Tetragonal LuTi2Ir2 from first principles

This crystal was modelled from YTi2Ir2 (I4/mmm) by replacing Y by Lu.

Method
Structure relaxed by r2SCAN in our DFT code. Relaxed separately: the hybrid HSE06 (our DFT code), PBEsol (our DFT code) and the machine-learned potential PET-OMat-S.

Computing times, on virtual CPUs of a shared Intel Xeon server
Method | k-points | One run
r2SCAN (our DFT code) | 9×9×9 | 3.2 min on 1 CPU
r2SCAN (GPAW) | 9×9×9 | not given
PBEsol (our DFT code) | 9×9×9 | 2.1 min on 1 CPU
r2SCAN+rVV10 (our DFT code) | 9×9×9 | 64 s on 1 CPU
HSE06 (our DFT code) | 7×7×7 | 1.7 min on 4 CPUs
HSE12 (our DFT code) | 7×7×7 | 98 s on 4 CPUs
PET-OMat-S | n/a | under 1 s on 1 CPU
PBEsol+DMFT (w2dynamics) | 10×10×10 | not given
One run is the wall time to compute the 5-atom cell from scratch, at fixed geometry with those k-points, plus any analysis of its bands, orbitals and charges, which differs between methods. DMFT's k-points and times are for primitive cells, which can have fewer atoms, and one run covers its bands and all the iterations of its loop.

HSE06 tends to make a metal's bands too wide and its moments too large, so a GGA is often nearer to measurement. The density of states is a broadened average over interpolated bands, and can be 20% or more from the value at the Fermi level itself.

Structure
Tetragonal, I4/mmm (No. 139), with a = 4.196 Å, c = 10.702 Å
Ti 4d (0, 1/2, 1/4)
Lu 2a (0, 0, 0)
Ir 4e (0, 0, 0.3819)

Stability
At 0 K, PBEsol finds no imaginary vibration at the zone centre.

Properties
Formation energy (eV/atom): r2SCAN gives −0.890, HSE06 gives −0.931, PBEsol gives −0.750, PET-OMat-S gives −0.823
Volume per atom (Å³): r2SCAN gives 18.85, HSE06 gives 18.81, PBEsol gives 18.47, PET-OMat-S gives 19.07
Bulk modulus (GPa): PET-OMat-S gives 149
Density of states at E_F (states/eV per atom): r2SCAN gives 0.86, HSE06 gives 0.73, PBEsol gives 0.91
Highest phonon at Γ (cm⁻¹): PBEsol gives 314, PET-OMat-S gives 306

It has no band gap in r2SCAN. It has none in HSE06 or HSE12 either. Dynamical mean-field theory (PBEsol+DMFT in w2dynamics; U = 3.7 eV and J = 0.57 eV on Ti d; no 4f states) describes the paramagnet at 600 K. Such results depend on U and J. The paramagnet is a Fermi liquid. It has a mass enhancement of 1.1 and no large unscreened d moment.